Crystal record: ZnGeSb (P-3m1)

This crystal was modelled from GaGeSb (P-3m1) by replacing Ga by Zn.

Method
Our DFT code relaxed the cell in r2SCAN, with our DFT code's soft PAW datasets, plane waves to 500 eV, Gaussian smearing of 0.1 eV. A copy was also relaxed with the hybrid HSE06 (our DFT code).

Computing times, on virtual CPUs of a shared AMD EPYC server
Method | k-points | One run
r2SCAN (our DFT code) | 11×11×4 | 53 s on 1 CPU
r2SCAN (VASP) | 11×11×4 | not given
r2SCAN+SOC (our DFT code) | 11×11×4 | 57 s on 2 CPUs
HSE06 (our DFT code) | 9×9×3 | 44 s on 6 CPUs
HSE12s+SOC (our DFT code) | 9×9×3 | 2.6 min on 16 CPUs
One run is the wall time to compute the 6-atom cell from scratch, at fixed geometry with those k-points, plus any analysis of its bands, orbitals and charges, which differs between methods.

A machine-learned potential finds that this structure, once disturbed, distorts and gains at least 37 meV per atom. HSE06 tends to make a metal's bands too wide and its moments too large, so a GGA is often nearer to measurement.

Properties
Property | r2SCAN | HSE06
Formation energy (eV/atom) | 0.069 | 0.057
Volume per atom (Å³) | 26.83 | 27.40

It has no band gap in r2SCAN. It has none in HSE06 or HSE12s+SOC either.

Stability
At 0 K, PBEsol in our DFT code finds a vibration that is very soft or unstable. In r2SCAN it is unstable against its elements.

Structure
The crystal is trigonal (P-3m1). Its primitive cell in POSCAR format:
ZnGeSb
1.0
4.3962 0 0
-2.1981 3.8072 0
0 0 9.6168
Zn Ge Sb
2 2 2
Direct
0 0 0.1599
0 0 0.8401
0.3333 0.6667 0.4635
0.6667 0.3333 0.5365
0.3333 0.6667 0.1865
0.6667 0.3333 0.8135